Relaxed structures: LaYZn2In2

Films of LaYZn2In2 with (11-20) faces were cut to different thicknesses. Each has the bulk's composition, and bare surfaces. The in-plane lattice was held at the bulk's, and all atoms relaxed.

The (11-20) surface of LaYZn2In2 (P-3m1), 4.6 Å film, relaxed in r2SCAN:
12
Lattice="7.7462 0 0 0 8.0772 0 0 0 15.3173" pbc="T T F"
In 2.175 1.403 6.301
In 5.571 6.675 6.301
Zn 5.456 1.334 6.546
Zn 2.29 6.743 6.546
Y 3.873 4.039 6.686
La 0 4.039 6.924
La 0 0 8.393
Y 3.873 0 8.631
Zn 2.29 2.705 8.771
Zn 5.456 5.373 8.771
In 5.571 2.636 9.016
In 2.175 5.441 9.016

The (11-20) surface of LaYZn2In2 (P-3m1), 4.6 Å film, relaxed in PBEsol:
12
Lattice="7.5498 0 0 0 8.0244 0 0 0 15.3173" pbc="T T F"
In 2.108 1.395 6.266
In 5.442 6.629 6.266
Zn 5.351 1.341 6.534
Zn 2.199 6.684 6.534
Y 3.775 4.012 6.732
La 0 4.012 6.93
La 0 0 8.388
Y 3.775 0 8.585
Zn 2.199 2.671 8.783
Zn 5.351 5.353 8.783
In 5.442 2.617 9.051
In 2.108 5.408 9.051

The (11-20) surface of LaYZn2In2 (P-3m1), 7.0 Å film, relaxed in r2SCAN:
18
Lattice="7.7462 0 0 0 8.0772 0 0 0 17.6346" pbc="T T F"
La 0 4.039 6.316
In 2.262 1.392 6.354
In 5.484 6.685 6.354
Zn 5.308 1.334 6.563
Zn 2.438 6.743 6.563
Y 3.873 4.039 6.867
La 0 0 8.817
Y 3.873 0 8.817
Zn 1.684 2.646 8.817
In 6.082 2.714 8.817
In 1.664 5.363 8.817
Zn 6.062 5.431 8.817
Y 3.873 4.039 10.768
Zn 5.308 1.334 11.072
Zn 2.438 6.743 11.072
In 2.262 1.392 11.281
La 0 4.039 11.319
In 5.484 6.685 11.281

The (11-20) surface of LaYZn2In2 (P-3m1), 7.0 Å film, relaxed in PBEsol:
18
Lattice="7.5498 0 0 0 8.0244 0 0 0 17.6346" pbc="T T F"
La 0 4.012 6.312
In 2.176 1.379 6.369
In 5.374 6.646 6.369
Zn 5.232 1.33 6.581
Zn 2.318 6.695 6.581
Y 3.775 4.012 6.887
La 0 0 8.817
Y 3.775 0 8.817
Zn 1.602 2.629 8.817
In 5.969 2.713 8.817
In 1.58 5.311 8.817
Zn 5.948 5.396 8.817
Y 3.775 4.012 10.748
Zn 5.232 1.33 11.054
Zn 2.318 6.695 11.054
In 2.176 1.379 11.266
La 0 4.012 11.323
In 5.374 6.646 11.266

The (11-20) surface of LaYZn2In2 (P-3m1), 9.3 Å film, relaxed in r2SCAN:
24
Lattice="7.7462 0 0 0 8.0772 0 0 0 19.9519" pbc="T T F"
La 0 4.039 6.342
In 2.307 1.432 6.359
In 5.439 6.645 6.359
Zn 5.095 1.231 6.662
Zn 2.651 6.846 6.662
Y 3.873 4.039 6.986
La 0 0 8.354
Zn 1.631 2.695 8.797
In 6.063 2.689 8.817
In 1.683 5.388 8.817
Zn 6.115 5.382 8.797
Y 3.873 0 9.15
Y 3.873 4.039 10.802
In 1.683 1.35 11.135
In 6.063 6.728 11.135
Zn 6.115 1.344 11.155
Zn 1.631 6.734 11.155
La 0 4.039 11.598
Y 3.873 0 12.966
Zn 2.651 2.807 13.29
Zn 5.095 5.27 13.29
La 0 0 13.61
In 5.439 2.606 13.593
In 2.307 5.471 13.593

The (11-20) surface of LaYZn2In2 (P-3m1), 9.3 Å film, relaxed in PBEsol:
24
Lattice="7.5498 0 0 0 8.0244 0 0 0 19.9519" pbc="T T F"
La 0 4.012 6.344
In 2.246 1.405 6.381
In 5.304 6.619 6.381
Zn 5.026 1.256 6.677
Zn 2.524 6.769 6.677
Y 3.775 4.012 7.003
La 0 0 8.389
Zn 1.568 2.676 8.791
In 5.944 2.682 8.84
In 1.606 5.343 8.84
Zn 5.982 5.349 8.791
Y 3.775 0 9.148
Y 3.775 4.012 10.804
In 1.606 1.33 11.111
In 5.944 6.694 11.111
Zn 5.982 1.337 11.161
Zn 1.568 6.688 11.161
La 0 4.012 11.563
Y 3.775 0 12.949
Zn 2.524 2.756 13.275
Zn 5.026 5.268 13.275
La 0 0 13.608
In 5.304 2.607 13.571
In 2.246 5.417 13.571
